Magnetic moments of Li4TiFe3O8 (C2/m)

The starting structure is Materials Project mp-769962.

VASP relaxed the atoms and the lattice in PBE+U, with PBE PAW potentials (Li_sv, O, Ti_pv, Fe_pv), a 520 eV cutoff, Gaussian smearing of 0.05 eV, U = 5.3 eV on Fe d and 5×5×5 k-points along the computed cell's own vectors. r2SCAN was run once at that geometry, with no U, from the same starting spins. The spins are collinear and spin–orbit coupling is left out, so no moment has an orbital part. An atom's moment is the part within a sphere round it, so the atoms' moments needn't add up to the cell's. In a test, such moments on V to Ni lay typically 0.2 to 0.4 μB from measured ordered moments. In a test, a search of spin orders like the one below ended with antiparallel spins for three in four known antiferromagnets, and with parallel ones for seven in eight ferromagnets.

Computing times, on virtual CPUs of a shared Intel Xeon server
Method | k-points | Work | Runs | Total CPU time
PBE+U (VASP) | 5×5×5 | 1 cell of 16 atoms, relaxed | 7 | 1.9 h
r2SCAN (VASP) | 5×5×5 | 1 cell of 16 atoms, fixed geometry | 1 | 36 min
A total includes any relaxation, mostly from another method's geometry, and further runs for band edges, spin states, other properties or references, whose cells and meshes can differ.

The PBE+U formation energy is against the pure elements, each relaxed by the same method but with no U on Fe. It includes the fitted corrections of Wang et al. (2021) that the Materials Project uses: −0.687 eV for each O and −2.256 eV for each Fe. In a test on known compounds, such values lay typically 0.05 eV per atom from measured enthalpies, and over 0.18 in one case of ten. It doesn't show whether the crystal is stable against other compounds.

The crystal is monoclinic (C2/m). Its 16-atom cell in fractional coordinates:
a, b, c = 5.97, 5.97, 5.989 Å; α, β, γ = 120.05°, 120.05°, 60.51°
Li 0.5 0.5 0.5
Li 0 0 0.5
Li 0 0.5 0
Li 0.5 0 0
O 0.2555 0.2555 0.7335
O 0.7589 0.7589 0.7511
O 0.7766 0.2372 0.245
O 0.7445 0.7445 0.2665
O 0.2372 0.7766 0.245
O 0.2411 0.2411 0.2489
O 0.2234 0.7628 0.755
O 0.7628 0.2234 0.755
Ti 0 0 0
Fe 0.5 0.5 0
Fe 0.5 0 0.5
Fe 0 0.5 0.5

Spin moments in μB, in the same order of atoms:
PBE+U: 0.00 0.00 0.00 0.00 0.16 0.17 0.07 0.16 0.07 0.17 0.07 0.07 0.01 −3.70 4.27 4.27
r2SCAN: 0.00 0.00 0.00 0.00 0.11 0.20 0.03 0.11 0.03 0.20 0.03 0.03 0.05 −3.84 4.02 4.02

Net spin moment of the 16-atom cell: PBE+U gives 6.00 μB, r2SCAN gives 5.18 μB
Formation energy: PBE+U gives −2.260 eV/atom
Volume: PBE+U gives 9.46 Å³ per atom

In PBE+U the state given has antiparallel spins that don't cancel, and a gap at the computed k-points. Its spins started with sizes of 5 μB on Fe. The crystal was first relaxed from a start with parallel spins, and two other patterns of signs were then tried at that geometry. The lower lay 8 meV per atom of Fe below the first state, so it was relaxed in its turn and is the one given. The first had parallel spins, with a net moment of 14.00 μB for this cell. So small a difference leaves the true order open. The relaxation kept the symmetry of the atoms and their starting spins. Any distortions of under 0.02 Å were then averaged out. r2SCAN reached another spin state than PBE+U did.